Zr2TaC2N (P-3m1)

This crystal was modelled from Hf2TaC2N (P-3m1; itself made from HfC by substitution) by replacing Hf by Zr.

How was it computed?
Structure relaxed by PBEsol in a DFT program. Relaxed separately: the machine-learned potential SevenNet-l3i5.

Computing times, on virtual CPUs of a shared Intel Xeon (Granite Rapids) server
Method | k-points | One run
PBEsol | 14×14×5 | 32 s on 1 CPU
r2SCAN | 14×14×5 | 21 s on 1 CPU
SevenNet-l3i5 | n/a | under 1 s on 1 CPU
One run is the wall time to compute the 6-atom cell from scratch, at fixed geometry with those k-points, plus any analysis of its bands, orbitals and charges, which differs between methods.

The formation energy's elemental references include diamond-cubic C. The plasma energy is the unscreened one, from the bands' slopes on the Fermi surface, which was sampled on a fine grid of its own, and not on the k-mesh. It is not the plasmon's energy, which is shifted by transitions between bands. Among metals that have been measured, Drude fits to optical data mostly come within 10% of such values for simple and noble metals. They are up to about 40% lower for transition metals and their compounds, and lower still for strongly correlated ones. The mean over directions is a root mean square. Spin-orbit coupling can matter with Ta: in tests on metals with 5d elements, it lowered the plasma energy by 5% typically and 17% at most. The resistivity is only the part that phonons cause in a perfect, ordered crystal, by the Boltzmann equation with harmonic phonons and no thermal expansion. In tests, half of 39 compounds measured 1.2 to 2 times PBEsol's, in part from their defects. A third measured more, carbides often several times as much, and a few somewhat less. Spin-orbit coupling is left out, and can matter with Ta: in tests with Ta, W, Re, Ir and Pt, leaving it out put the resistivity 4 to 36% low. The mean over directions is the inverse of the mean conductivity, and is near a polycrystal's value.

Where are the atoms?
The crystal is trigonal (P-3m1). Its primitive cell in fractional coordinates:
a, b, c = 3.221, 3.221, 7.867 Å; α, β, γ = 90°, 90°, 120°
C 0.3333 0.6667 0.159
C 0.6667 0.3333 0.841
N 0 0 0.5
Zr 0.3333 0.6667 0.6733
Zr 0.6667 0.3333 0.3267
Ta 0 0 0

What does the calculation predict?
Method | Formation energy (eV/atom) | Volume per atom (Å³) | Resistivity from phonons at 300 K (mean over directions), in μΩ cm | Drude plasma energy (mean over directions), in eV
PBEsol | −1.236 | 11.78 | 17.8 | 5.87
SevenNet-l3i5 | −1.139 | 12.19 | n/a | n/a

It has no band gap in PBEsol, and the states at the Fermi level are mainly Zr d and Ta d.

What is known of its stability?
At 0 K, PBEsol finds no imaginary vibration in a supercell of 108 atoms.